Relaxed structures: Cs2AgCuBr6

Biaxial strain was applied to Cs2AgCuBr6 in the (001) plane. Positive strain is tensile. Indices refer to the conventional cell of the ordered crystal (I4/mmm). The atoms and the rest of the lattice relaxed, so that the only stress is the imposed one.

Cs2AgCuBr6 (I4/mmm), relaxed in PBEsol (VASP):
{"group": "I4/mmm", "cell": {"a": 7.381, "c": 11.108}, "sites": [["Ag", "2a", 0, 0, 0], ["Br", "4e", 0, 0, 0.2259], ["Br", "8h", 0.2278, 0.2278, 0.5], ["Cs", "4d", 0, 0.5, 0.25], ["Cu", "2b", 0, 0, 0.5]]}

Cs2AgCuBr6 (I4/mmm), relaxed in vdW-DF-cx (SIESTA):
{"group": "I4/mmm", "cell": {"a": 7.468, "c": 10.716}, "sites": [["Ag", "2a", 0, 0, 0], ["Br", "4e", 0, 0, 0.2429], ["Br", "8h", 0.2358, 0.2358, 0.5], ["Cs", "4d", 0, 0.5, 0.25], ["Cu", "2b", 0, 0, 0.5]]}

Cs2AgCuBr6 (I4/mmm), +1% biaxial strain in the (001) plane, relaxed in r2SCAN (VASP):
{"group": "I4/mmm", "cell": {"a": 7.576, "c": 11.34}, "sites": [["Ag", "2a", 0, 0, 0], ["Br", "4e", 0, 0, 0.2221], ["Br", "8h", 0.2234, 0.2234, 0.5], ["Cs", "4d", 0, 0.5, 0.25], ["Cu", "2b", 0, 0, 0.5]]}

Cs2AgCuBr6 (I4/mmm), +1% biaxial strain in the (001) plane, relaxed in PBEsol (VASP):
{"group": "I4/mmm", "cell": {"a": 7.455, "c": 11.055}, "sites": [["Ag", "2a", 0, 0, 0], ["Br", "4e", 0, 0, 0.2257], ["Br", "8h", 0.2262, 0.2262, 0.5], ["Cs", "4d", 0, 0.5, 0.25], ["Cu", "2b", 0, 0, 0.5]]}

Cs2AgCuBr6 (I4/mmm), +1% biaxial strain in the (001) plane, relaxed in vdW-DF-cx (SIESTA):
{"group": "I4/mmm", "cell": {"a": 7.541, "c": 10.655}, "sites": [["Ag", "2a", 0, 0, 0], ["Br", "4e", 0, 0, 0.2432], ["Br", "8h", 0.2352, 0.2352, 0.5], ["Cs", "4d", 0, 0.5, 0.25], ["Cu", "2b", 0, 0, 0.5]]}

Cs2AgCuBr6 (I4/mmm), +2% biaxial strain in the (001) plane, relaxed in r2SCAN (VASP):
{"group": "I4/mmm", "cell": {"a": 7.651, "c": 11.288}, "sites": [["Ag", "2a", 0, 0, 0], ["Br", "4e", 0, 0, 0.2221], ["Br", "8h", 0.2216, 0.2216, 0.5], ["Cs", "4d", 0, 0.5, 0.25], ["Cu", "2b", 0, 0, 0.5]]}

Cs2AgCuBr6 (I4/mmm), +2% biaxial strain in the (001) plane, relaxed in PBEsol (VASP):
{"group": "I4/mmm", "cell": {"a": 7.529, "c": 11.011}, "sites": [["Ag", "2a", 0, 0, 0], ["Br", "4e", 0, 0, 0.2256], ["Br", "8h", 0.2245, 0.2245, 0.5], ["Cs", "4d", 0, 0.5, 0.25], ["Cu", "2b", 0, 0, 0.5]]}

Cs2AgCuBr6 (I4/mmm), +2% biaxial strain in the (001) plane, relaxed in vdW-DF-cx (SIESTA):
{"group": "I4/mmm", "cell": {"a": 7.615, "c": 10.603}, "sites": [["Ag", "2a", 0, 0, 0], ["Br", "4e", 0, 0, 0.2434], ["Br", "8h", 0.2345, 0.2345, 0.5], ["Cs", "4d", 0, 0.5, 0.25], ["Cu", "2b", 0, 0, 0.5]]}

Cs2AgCuBr6 (I4/mmm), +3% biaxial strain in the (001) plane, relaxed in r2SCAN (VASP):
{"group": "I4/mmm", "cell": {"a": 7.726, "c": 11.248}, "sites": [["Ag", "2a", 0, 0, 0], ["Br", "4e", 0, 0, 0.2219], ["Br", "8h", 0.2197, 0.2197, 0.5], ["Cs", "4d", 0, 0.5, 0.25], ["Cu", "2b", 0, 0, 0.5]]}

Cs2AgCuBr6 (I4/mmm), +3% biaxial strain in the (001) plane, relaxed in PBEsol (VASP):
{"group": "I4/mmm", "cell": {"a": 7.603, "c": 10.972}, "sites": [["Ag", "2a", 0, 0, 0], ["Br", "4e", 0, 0, 0.2254], ["Br", "8h", 0.2226, 0.2226, 0.5], ["Cs", "4d", 0, 0.5, 0.25], ["Cu", "2b", 0, 0, 0.5]]}

Cs2AgCuBr6 (I4/mmm), +3% biaxial strain in the (001) plane, relaxed in vdW-DF-cx (SIESTA):
{"group": "I4/mmm", "cell": {"a": 7.69, "c": 10.55}, "sites": [["Ag", "2a", 0, 0, 0], ["Br", "4e", 0, 0, 0.2432], ["Br", "8h", 0.2334, 0.2334, 0.5], ["Cs", "4d", 0, 0.5, 0.25], ["Cu", "2b", 0, 0, 0.5]]}

Cs2AgCuBr6 (I4/mmm), +3% biaxial strain in the (001) plane, other dimensions held, relaxed in r2SCAN (VASP):
{"group": "I4/mmm", "cell": {"a": 7.726, "c": 11.389}, "sites": [["Ag", "2a", 0, 0, 0], ["Br", "4e", 0, 0, 0.2196], ["Br", "8h", 0.2192, 0.2192, 0.5], ["Cs", "4d", 0, 0.5, 0.25], ["Cu", "2b", 0, 0, 0.5]]}

Cs2AgCuBr6 (I4/mmm), +3% biaxial strain in the (001) plane, other dimensions held, relaxed in PBEsol (VASP):
{"group": "I4/mmm", "cell": {"a": 7.603, "c": 11.109}, "sites": [["Ag", "2a", 0, 0, 0], ["Br", "4e", 0, 0, 0.2228], ["Br", "8h", 0.2221, 0.2221, 0.5], ["Cs", "4d", 0, 0.5, 0.25], ["Cu", "2b", 0, 0, 0.5]]}

Cs2AgCuBr6 (I4/mmm), +3% biaxial strain in the (001) plane, other dimensions held, relaxed in vdW-DF-cx (SIESTA):
{"group": "I4/mmm", "cell": {"a": 7.69, "c": 10.724}, "sites": [["Ag", "2a", 0, 0, 0], ["Br", "4e", 0, 0, 0.2393], ["Br", "8h", 0.2315, 0.2315, 0.5], ["Cs", "4d", 0, 0.5, 0.25], ["Cu", "2b", 0, 0, 0.5]]}
